Relaxed structures: AuCN

In AuCN, every Au atom was replaced by Cu or Ag. Each began in the structure of AuCN, and the atoms and the lattice relaxed within its symmetry.

AuCN (P6mm), relaxed in HSE06+D3 (VASP):
{"group": "P6mm", "cell": {"a": 3.553, "c": 5.07}, "sites": [["Au", "1a", 0, 0, 0.9993], ["C", "1a", 0, 0, 0.3807], ["N", "1a", 0, 0, 0.6084]]}

AuCN (P6mm), relaxed in rev-vdW-DF2 (VASP):
{"group": "P6mm", "cell": {"a": 3.368, "c": 5.095}, "sites": [["Au", "1a", 0, 0, 0.9996], ["C", "1a", 0, 0, 0.3801], ["N", "1a", 0, 0, 0.6088]]}

CuCN (P6mm), relaxed in PBEsol+D3(BJ) (GPAW) (doubtful: it relaxed to a cell whose proportions differ from the given one's by over 8%):
{"group": "P6mm", "cell": {"a": 3.135, "c": 4.778}, "sites": [["C", "1a", 0, 0, 0.3747], ["Cu", "1a", 0, 0, 0.9956], ["N", "1a", 0, 0, 0.6182]]}

AgCN (P6mm), unstable to distortion according to a learned potential, relaxed in rev-vdW-DF2 (VASP):
{"group": "P6mm", "cell": {"a": 3.412, "c": 5.197}, "sites": [["Ag", "1a", 0, 0, 0.9974], ["C", "1a", 0, 0, 0.3835], ["N", "1a", 0, 0, 0.6076]]}

CuCN (P6mm), held on the lattice of AuCN, relaxed in HSE06+D3 (VASP):
{"group": "P6mm", "cell": {"a": 3.569, "c": 5.071}, "sites": [["C", "1a", 0, 0, 0.3813], ["Cu", "1a", 0, 0, 0.9957], ["N", "1a", 0, 0, 0.6115]]}

CuCN (P6mm), held on the lattice of AuCN, relaxed in rev-vdW-DF2 (VASP):
{"group": "P6mm", "cell": {"a": 3.368, "c": 5.095}, "sites": [["C", "1a", 0, 0, 0.3805], ["Cu", "1a", 0, 0, 0.9961], ["N", "1a", 0, 0, 0.6119]]}

CuCN (P6mm), held on the lattice of AuCN, relaxed in r2SCAN+D3(BJ) (VASP):
{"group": "P6mm", "cell": {"a": 3.344, "c": 5.074}, "sites": [["C", "1a", 0, 0, 0.3803], ["Cu", "1a", 0, 0, 0.9964], ["N", "1a", 0, 0, 0.6118]]}
